SmAu2Al3 (P6/mmm)

SmAu2Al3 was built from SmPd2Al3 (P6/mmm) by replacing Pd by Au.

How was it computed?
PBEsol: plane-wave DFT (VASP), gave the structure
PET-OMat-S: machine-learned potential, relaxed for itself
r2SCAN: meta-GGA DFT (VASP), at the PBEsol geometry

Computing times, on virtual CPUs of a shared Intel Xeon server
Method | k-points | One run
PBEsol (VASP) | 8×8×9 | 2.2 min on 4 CPUs
r2SCAN (VASP) | 8×8×9 | 9.7 min on 2 CPUs
PET-OMat-S | n/a | under 1 s on 1 CPU
One run is the wall time to compute the 6-atom cell from scratch, at fixed geometry with those k-points, plus any analysis of its bands, orbitals and charges, which differs between methods.

PBEsol: Without U the 4f levels lie too near the Fermi level. r2SCAN: Without U the 4f levels lie too near the Fermi level. The density of states is a broadened average over interpolated bands, and can be 20% or more from the value at the Fermi level itself. The spins were started parallel, and another order may lie lower.

Where are the atoms?
The crystal is hexagonal (P6/mmm). Its primitive cell in POSCAR format:
SmAu2Al3
1.0
5.5436 0 0
-2.7718 4.8009 0
0 0 4.2582
Al Au Sm
3 2 1
Direct
0.5 0 0.5
0.5 0.5 0.5
0 0.5 0.5
0.3333 0.6667 0
0.6667 0.3333 0
0 0 0

What is known of its stability?
At 0 K, PET-OMat-S finds no imaginary vibration in a supercell of 48 atoms.

What does the calculation predict?
Property | PBEsol | PET-OMat-S | r2SCAN
Formation energy (eV/atom) | −0.632 | −0.636 | n/a
Spin moment per atom (μB) | 0.95 | n/a | 0.94
Volume per atom (Å³) | 18.89 | 19.26 | n/a
Bulk modulus (GPa) | n/a | 98 | n/a
Density of states at E_F (states/eV per atom) | 1.78 | n/a | 1.02

It has no band gap in PBEsol, and the states at the Fermi level are mainly Sm f.